Crystal record: Ca2CdO3 (Immm)

Ca2CdO3 was modelled from Ca2CuO3 (Immm) by replacing Cu by Cd.

How was it computed?
The DFT code relaxed the cell in r2SCAN, with the DFT code's soft PAW datasets, plane waves to 500 eV, Gaussian smearing of 0.02 eV. That geometry also served for the hybrid HSE06. A copy was also relaxed with PBEsol and the machine-learned potential SevenNet-l3i5.

Computing times, on virtual CPUs of a shared AMD EPYC server
Method | k-points | One run
r2SCAN | 7×7×7 | 34 s on 1 CPU
PBEsol | 7×7×7 | 20 s on 1 CPU
r2SCAN+D3(BJ)-ATM | 7×7×7 | 15 s on 1 CPU
HSE06 | 4×4×4 | 31 s on 1 CPU
HISS | 4×4×4 | 29 s on 1 CPU
SevenNet-l3i5 | n/a | under 1 s on 1 CPU
One run is the wall time to compute the 6-atom cell from scratch, at fixed geometry with those k-points, plus any analysis of its bands, orbitals and charges, which differs between methods.

Where are the atoms?
The crystal is orthorhombic (Immm). Its primitive cell in extended XYZ format, in Å:
6
Lattice="-3.2445 0 0 0.0001 4.0791 0 1.6222 -2.0396 -6.4957" pbc="T T T"
O 0 2.04 0
O -1.622 2.04 -4.267
O 0 0 -2.228
Ca -1.622 2.04 -2.045
Ca 0 0 -4.451
Cd 0 0 0

Ca has 7 O at 2.22 to 2.61 Å; Cd has 4 O at 2.04 to 2.23 Å.

What does the calculation predict?
Property | Method and value
Band gap (eV) | r2SCAN gives 1.34, HSE06 gives 2.15, PBEsol gives 0.94
Formation energy (eV/atom) | r2SCAN gives −2.298, PBEsol gives −2.142, SevenNet-l3i5 gives −2.094
Volume per atom (Å³) | r2SCAN gives 14.33, PBEsol gives 14.12, SevenNet-l3i5 gives 14.80
Harmonic-mean electron mass (m_e) | r2SCAN gives 0.419, PBEsol gives 0.396
Harmonic-mean hole mass (m_e) | r2SCAN gives 1.59, PBEsol gives 1.47
Mean electronic permittivity | r2SCAN gives 4.35

In r2SCAN the gap is indirect; the valence edge is mainly O p. The hybrid HISS in a DFT program disagrees on the band gap, giving 2.78 eV.

What is known of its stability?
At 0 K, r2SCAN finds it unstable, with imaginary vibration at the zone centre (down to 193i cm⁻¹).